Relaxed structures: In3GaAlN5

Biaxial strain was applied to In3GaAlN5 in the (10-10) plane. Positive strain is tensile. Indices refer to the conventional cell of the ordered crystal (R3m). The atoms and the rest of the lattice relaxed, so that the only stress is the imposed one.

In3GaAlN5 (R3m), relaxed in B3LYP (our DFT code):
{"group": "R3m", "cell": {"a": 3.399, "c": 41.98}, "sites": [["Al", "3a", 0, 0, 0.1519], ["Ga", "3a", 0, 0, 0.9493], ["In", "3a", 0, 0, 0.3483], ["In", "3a", 0, 0, 0.5494], ["In", "3a", 0, 0, 0.753], ["N", "3a", 0, 0, 0.1963], ["N", "3a", 0, 0, 0.3997], ["N", "3a", 0, 0, 0.6014], ["N", "3a", 0, 0, 0.8054], ["N", "3a", 0, 0, 0.9954]]}

In3GaAlN5 (R3m), relaxed in HSE06 (our DFT code):
{"group": "R3m", "cell": {"a": 3.365, "c": 41.58}, "sites": [["Al", "3a", 0, 0, 0.1517], ["Ga", "3a", 0, 0, 0.9492], ["In", "3a", 0, 0, 0.3483], ["In", "3a", 0, 0, 0.5495], ["In", "3a", 0, 0, 0.753], ["N", "3a", 0, 0, 0.1964], ["N", "3a", 0, 0, 0.3997], ["N", "3a", 0, 0, 0.6015], ["N", "3a", 0, 0, 0.8053], ["N", "3a", 0, 0, 0.9954]]}

In3GaAlN5 (R3m), -3% biaxial strain in the (10-10) plane, relaxed in r2SCAN (our DFT code):
{"group": "Cm", "cell": {"a": 5.99, "b": 3.268, "c": 13.691, "beta": 99.93}, "sites": [["Al", "2a", 0.1525, 0, 0.4543], ["Ga", "2a", 0.4493, 0.5, 0.8464], ["In", "2a", 0.0457, 0.5, 0.6478], ["In", "2a", 0.2498, 0.5, 0.2582], ["In", "2a", 0.3442, 0, 0.0436], ["N", "2a", 0.1038, 0.5, 0.8059], ["N", "2a", 0.1983, 0, 0.5899], ["N", "2a", 0.3068, 0.5, 0.4174], ["N", "2a", 0.4022, 0, 0.1998], ["N", "2a", 0.4974, 0.5, 0.9866]]}

In3GaAlN5 (R3m), -3% biaxial strain in the (10-10) plane, relaxed in PBEsol (our DFT code):
{"group": "Cm", "cell": {"a": 5.986, "b": 3.264, "c": 13.664, "beta": 99.97}, "sites": [["Al", "2a", 0.348, 0.5, 0.5462], ["Ga", "2a", 0.0509, 0, 0.1539], ["In", "2a", 0.1559, 0.5, 0.9563], ["In", "2a", 0.2499, 0, 0.7417], ["In", "2a", 0.4546, 0, 0.3523], ["N", "2a", 0.0026, 0, 0.0131], ["N", "2a", 0.0974, 0.5, 0.8001], ["N", "2a", 0.1929, 0, 0.5825], ["N", "2a", 0.3017, 0.5, 0.4098], ["N", "2a", 0.3961, 0, 0.194]]}

In3GaAlN5 (R3m), -3% biaxial strain in the (10-10) plane, relaxed in B3LYP (our DFT code):
{"group": "Cm", "cell": {"a": 6.028, "b": 3.297, "c": 13.77, "beta": 99.77}, "sites": [["Al", "2a", 0.3466, 0.5, 0.5453], ["Ga", "2a", 0.0501, 0, 0.1532], ["In", "2a", 0.1554, 0.5, 0.9562], ["In", "2a", 0.2504, 0, 0.7419], ["In", "2a", 0.4542, 0, 0.3528], ["N", "2a", 0.0024, 0, 0.0128], ["N", "2a", 0.0981, 0.5, 0.7999], ["N", "2a", 0.1941, 0, 0.5829], ["N", "2a", 0.3017, 0.5, 0.4102], ["N", "2a", 0.397, 0, 0.1948]]}

In3GaAlN5 (R3m), -3% biaxial strain in the (10-10) plane, relaxed in HSE06 (our DFT code):
{"group": "Cm", "cell": {"a": 5.979, "b": 3.264, "c": 13.644, "beta": 99.93}, "sites": [["Al", "2a", 0.1525, 0, 0.4543], ["Ga", "2a", 0.4492, 0.5, 0.8465], ["In", "2a", 0.0456, 0.5, 0.6474], ["In", "2a", 0.2499, 0.5, 0.258], ["In", "2a", 0.3443, 0, 0.0437], ["N", "2a", 0.1035, 0.5, 0.8055], ["N", "2a", 0.1985, 0, 0.5904], ["N", "2a", 0.3066, 0.5, 0.417], ["N", "2a", 0.4023, 0, 0.2001], ["N", "2a", 0.4976, 0.5, 0.9873]]}

In3GaAlN5 (R3m), -1.5% biaxial strain in the (10-10) plane, relaxed in r2SCAN (our DFT code):
{"group": "Cm", "cell": {"a": 5.91, "b": 3.318, "c": 13.866, "beta": 98.93}, "sites": [["Al", "2a", 0.1521, 0, 0.4547], ["Ga", "2a", 0.4494, 0.5, 0.847], ["In", "2a", 0.0477, 0.5, 0.6484], ["In", "2a", 0.2514, 0.5, 0.2588], ["In", "2a", 0.3464, 0, 0.0443], ["N", "2a", 0.1026, 0.5, 0.8053], ["N", "2a", 0.1972, 0, 0.5893], ["N", "2a", 0.306, 0.5, 0.4169], ["N", "2a", 0.4008, 0, 0.1992], ["N", "2a", 0.4963, 0.5, 0.9861]]}

In3GaAlN5 (R3m), -1.5% biaxial strain in the (10-10) plane, relaxed in PBEsol (our DFT code):
{"group": "Cm", "cell": {"a": 5.905, "b": 3.315, "c": 13.838, "beta": 98.94}, "sites": [["Al", "2a", 0.1518, 0, 0.4543], ["Ga", "2a", 0.4492, 0.5, 0.8468], ["In", "2a", 0.0475, 0.5, 0.6484], ["In", "2a", 0.2516, 0.5, 0.2588], ["In", "2a", 0.3463, 0, 0.0444], ["N", "2a", 0.1027, 0.5, 0.8054], ["N", "2a", 0.1973, 0, 0.5896], ["N", "2a", 0.3063, 0.5, 0.4168], ["N", "2a", 0.401, 0, 0.1993], ["N", "2a", 0.4964, 0.5, 0.9863]]}

In3GaAlN5 (R3m), -1.5% biaxial strain in the (10-10) plane, relaxed in B3LYP (our DFT code):
{"group": "Cm", "cell": {"a": 5.955, "b": 3.348, "c": 13.949, "beta": 98.85}, "sites": [["Al", "2a", 0.1526, 0, 0.4551], ["Ga", "2a", 0.4496, 0.5, 0.8473], ["In", "2a", 0.0476, 0.5, 0.6477], ["In", "2a", 0.2513, 0.5, 0.2585], ["In", "2a", 0.3465, 0, 0.0444], ["N", "2a", 0.1021, 0.5, 0.8047], ["N", "2a", 0.1972, 0, 0.5892], ["N", "2a", 0.3056, 0.5, 0.4166], ["N", "2a", 0.4008, 0, 0.1996], ["N", "2a", 0.4965, 0.5, 0.9867]]}

In3GaAlN5 (R3m), -1.5% biaxial strain in the (10-10) plane, relaxed in HSE06 (our DFT code):
{"group": "Cm", "cell": {"a": 5.901, "b": 3.314, "c": 13.819, "beta": 98.94}, "sites": [["Al", "2a", 0.1521, 0, 0.4548], ["Ga", "2a", 0.4493, 0.5, 0.8471], ["In", "2a", 0.0476, 0.5, 0.648], ["In", "2a", 0.2514, 0.5, 0.2585], ["In", "2a", 0.3464, 0, 0.0443], ["N", "2a", 0.1024, 0.5, 0.8049], ["N", "2a", 0.1974, 0, 0.5897], ["N", "2a", 0.3059, 0.5, 0.4164], ["N", "2a", 0.4009, 0, 0.1995], ["N", "2a", 0.4965, 0.5, 0.9867]]}

In3GaAlN5 (R3m), +1.5% biaxial strain in the (10-10) plane, relaxed in r2SCAN (our DFT code):
{"group": "Cm", "cell": {"a": 5.765, "b": 3.419, "c": 14.222, "beta": 97.02}, "sites": [["Al", "2a", 0.3486, 0.5, 0.5444], ["Ga", "2a", 0.0511, 0, 0.1519], ["In", "2a", 0.1502, 0.5, 0.9548], ["In", "2a", 0.2452, 0, 0.7406], ["In", "2a", 0.4486, 0, 0.3509], ["N", "2a", 0.006, 0, 0.0147], ["N", "2a", 0.1013, 0.5, 0.8016], ["N", "2a", 0.195, 0, 0.584], ["N", "2a", 0.3046, 0.5, 0.4116], ["N", "2a", 0.3993, 0, 0.1956]]}

In3GaAlN5 (R3m), +1.5% biaxial strain in the (10-10) plane, relaxed in PBEsol (our DFT code):
{"group": "Cm", "cell": {"a": 5.758, "b": 3.416, "c": 14.192, "beta": 97.0}, "sites": [["Al", "2a", 0.1515, 0, 0.4552], ["Ga", "2a", 0.4489, 0.5, 0.848], ["In", "2a", 0.0515, 0.5, 0.6492], ["In", "2a", 0.2547, 0.5, 0.2594], ["In", "2a", 0.3499, 0, 0.0454], ["N", "2a", 0.1006, 0.5, 0.8044], ["N", "2a", 0.1955, 0, 0.5886], ["N", "2a", 0.3048, 0.5, 0.4158], ["N", "2a", 0.3986, 0, 0.1985], ["N", "2a", 0.494, 0.5, 0.9855]]}

In3GaAlN5 (R3m), +1.5% biaxial strain in the (10-10) plane, relaxed in B3LYP (our DFT code):
{"group": "Cm", "cell": {"a": 5.824, "b": 3.45, "c": 14.315, "beta": 97.16}, "sites": [["Al", "2a", 0.1512, 0, 0.456], ["Ga", "2a", 0.4488, 0.5, 0.8483], ["In", "2a", 0.051, 0.5, 0.6483], ["In", "2a", 0.2547, 0.5, 0.2591], ["In", "2a", 0.3497, 0, 0.0452], ["N", "2a", 0.1008, 0.5, 0.8039], ["N", "2a", 0.1953, 0, 0.5884], ["N", "2a", 0.3053, 0.5, 0.4159], ["N", "2a", 0.399, 0, 0.1989], ["N", "2a", 0.4942, 0.5, 0.986]]}

In3GaAlN5 (R3m), +1.5% biaxial strain in the (10-10) plane, relaxed in HSE06 (our DFT code):
{"group": "Cm", "cell": {"a": 5.76, "b": 3.415, "c": 14.174, "beta": 97.05}, "sites": [["Al", "2a", 0.3486, 0.5, 0.5443], ["Ga", "2a", 0.051, 0, 0.1518], ["In", "2a", 0.1502, 0.5, 0.9547], ["In", "2a", 0.2454, 0, 0.7409], ["In", "2a", 0.4488, 0, 0.3512], ["N", "2a", 0.0058, 0, 0.014], ["N", "2a", 0.1013, 0.5, 0.8013], ["N", "2a", 0.1951, 0, 0.5845], ["N", "2a", 0.3045, 0.5, 0.4112], ["N", "2a", 0.3994, 0, 0.196]]}

In3GaAlN5 (R3m), +3% biaxial strain in the (10-10) plane, relaxed in r2SCAN (our DFT code):
{"group": "Cm", "cell": {"a": 5.7, "b": 3.47, "c": 14.404, "beta": 96.12}, "sites": [["Al", "2a", 0.1511, 0, 0.456], ["Ga", "2a", 0.4485, 0.5, 0.8486], ["In", "2a", 0.0531, 0.5, 0.6493], ["In", "2a", 0.2565, 0.5, 0.2596], ["In", "2a", 0.3511, 0, 0.0454], ["N", "2a", 0.0999, 0.5, 0.8041], ["N", "2a", 0.1945, 0, 0.588], ["N", "2a", 0.3048, 0.5, 0.4157], ["N", "2a", 0.3979, 0, 0.1982], ["N", "2a", 0.4926, 0.5, 0.985]]}

In3GaAlN5 (R3m), +3% biaxial strain in the (10-10) plane, relaxed in PBEsol (our DFT code):
{"group": "Cm", "cell": {"a": 5.691, "b": 3.466, "c": 14.372, "beta": 96.07}, "sites": [["Al", "2a", 0.1514, 0, 0.4556], ["Ga", "2a", 0.4486, 0.5, 0.8484], ["In", "2a", 0.0534, 0.5, 0.6494], ["In", "2a", 0.2563, 0.5, 0.2596], ["In", "2a", 0.3512, 0, 0.0457], ["N", "2a", 0.0998, 0.5, 0.8041], ["N", "2a", 0.1948, 0, 0.5883], ["N", "2a", 0.3043, 0.5, 0.4155], ["N", "2a", 0.3976, 0, 0.1982], ["N", "2a", 0.4926, 0.5, 0.9853]]}

In3GaAlN5 (R3m), +3% biaxial strain in the (10-10) plane, relaxed in LDA (VASP):
{"group": "Cm", "cell": {"a": 5.641, "b": 3.438, "c": 14.263, "beta": 96.03}, "sites": [["Al", "2a", 0.1514, 0, 0.4556], ["Ga", "2a", 0.4487, 0.5, 0.8485], ["In", "2a", 0.0536, 0.5, 0.6497], ["In", "2a", 0.2563, 0.5, 0.2596], ["In", "2a", 0.3514, 0, 0.0457], ["N", "2a", 0.0998, 0.5, 0.8042], ["N", "2a", 0.1948, 0, 0.5884], ["N", "2a", 0.304, 0.5, 0.4152], ["N", "2a", 0.3974, 0, 0.198], ["N", "2a", 0.4926, 0.5, 0.9851]]}

In3GaAlN5 (R3m), +3% biaxial strain in the (10-10) plane, relaxed in B3LYP (our DFT code):
{"group": "Cm", "cell": {"a": 5.766, "b": 3.501, "c": 14.502, "beta": 96.41}, "sites": [["Al", "2a", 0.1505, 0, 0.4563], ["Ga", "2a", 0.4482, 0.5, 0.8487], ["In", "2a", 0.0525, 0.5, 0.6484], ["In", "2a", 0.2564, 0.5, 0.2592], ["In", "2a", 0.351, 0, 0.0454], ["N", "2a", 0.1002, 0.5, 0.8036], ["N", "2a", 0.1945, 0, 0.5881], ["N", "2a", 0.3053, 0.5, 0.4158], ["N", "2a", 0.3983, 0, 0.1987], ["N", "2a", 0.493, 0.5, 0.9858]]}

In3GaAlN5 (R3m), +3% biaxial strain in the (10-10) plane, relaxed in HSE06 (our DFT code):
{"group": "Cm", "cell": {"a": 5.696, "b": 3.466, "c": 14.356, "beta": 96.17}, "sites": [["Al", "2a", 0.1511, 0, 0.4561], ["Ga", "2a", 0.4486, 0.5, 0.8486], ["In", "2a", 0.0529, 0.5, 0.6489], ["In", "2a", 0.2563, 0.5, 0.2593], ["In", "2a", 0.3511, 0, 0.0455], ["N", "2a", 0.0999, 0.5, 0.8037], ["N", "2a", 0.1946, 0, 0.5885], ["N", "2a", 0.3046, 0.5, 0.4152], ["N", "2a", 0.398, 0, 0.1984], ["N", "2a", 0.4929, 0.5, 0.9857]]}

In3GaAlN5 (R3m), +3% biaxial strain in the (10-10) plane, other dimensions held, relaxed in r2SCAN (our DFT code):
{"group": "Cm", "cell": {"a": 5.835, "b": 3.47, "c": 14.456, "beta": 97.73}, "sites": [["Al", "2a", 0.35, 0.5, 0.544], ["Ga", "2a", 0.0514, 0, 0.1514], ["In", "2a", 0.1481, 0.5, 0.955], ["In", "2a", 0.2449, 0, 0.7411], ["In", "2a", 0.4474, 0, 0.3512], ["N", "2a", 0.0054, 0, 0.0144], ["N", "2a", 0.1023, 0.5, 0.8015], ["N", "2a", 0.1961, 0, 0.5842], ["N", "2a", 0.3047, 0.5, 0.4115], ["N", "2a", 0.3997, 0, 0.1957]]}

In3GaAlN5 (R3m), +3% biaxial strain in the (10-10) plane, other dimensions held, relaxed in PBEsol (our DFT code):
{"group": "Cm", "cell": {"a": 5.829, "b": 3.466, "c": 14.427, "beta": 97.74}, "sites": [["Al", "2a", 0.3499, 0.5, 0.5444], ["Ga", "2a", 0.0512, 0, 0.1516], ["In", "2a", 0.1481, 0.5, 0.9548], ["In", "2a", 0.2449, 0, 0.7411], ["In", "2a", 0.4473, 0, 0.3512], ["N", "2a", 0.0053, 0, 0.0141], ["N", "2a", 0.1024, 0.5, 0.8014], ["N", "2a", 0.1964, 0, 0.5844], ["N", "2a", 0.3047, 0.5, 0.4112], ["N", "2a", 0.3998, 0, 0.1957]]}

In3GaAlN5 (R3m), +3% biaxial strain in the (10-10) plane, other dimensions held, relaxed in B3LYP (our DFT code):
{"group": "Cm", "cell": {"a": 5.887, "b": 3.501, "c": 14.546, "beta": 97.75}, "sites": [["Al", "2a", 0.3502, 0.5, 0.5436], ["Ga", "2a", 0.0517, 0, 0.1513], ["In", "2a", 0.1487, 0.5, 0.955], ["In", "2a", 0.2448, 0, 0.7414], ["In", "2a", 0.448, 0, 0.352], ["N", "2a", 0.0054, 0, 0.0137], ["N", "2a", 0.1016, 0.5, 0.801], ["N", "2a", 0.1953, 0, 0.5842], ["N", "2a", 0.3048, 0.5, 0.4115], ["N", "2a", 0.3995, 0, 0.1963]]}

In3GaAlN5 (R3m), +3% biaxial strain in the (10-10) plane, other dimensions held, relaxed in HSE06 (our DFT code):
{"group": "Cm", "cell": {"a": 5.828, "b": 3.466, "c": 14.407, "beta": 97.75}, "sites": [["Al", "2a", 0.35, 0.5, 0.5439], ["Ga", "2a", 0.0514, 0, 0.1514], ["In", "2a", 0.1483, 0.5, 0.955], ["In", "2a", 0.2449, 0, 0.7414], ["In", "2a", 0.4476, 0, 0.3516], ["N", "2a", 0.0052, 0, 0.0137], ["N", "2a", 0.102, 0.5, 0.8012], ["N", "2a", 0.1962, 0, 0.5847], ["N", "2a", 0.3047, 0.5, 0.411], ["N", "2a", 0.3998, 0, 0.1961]]}
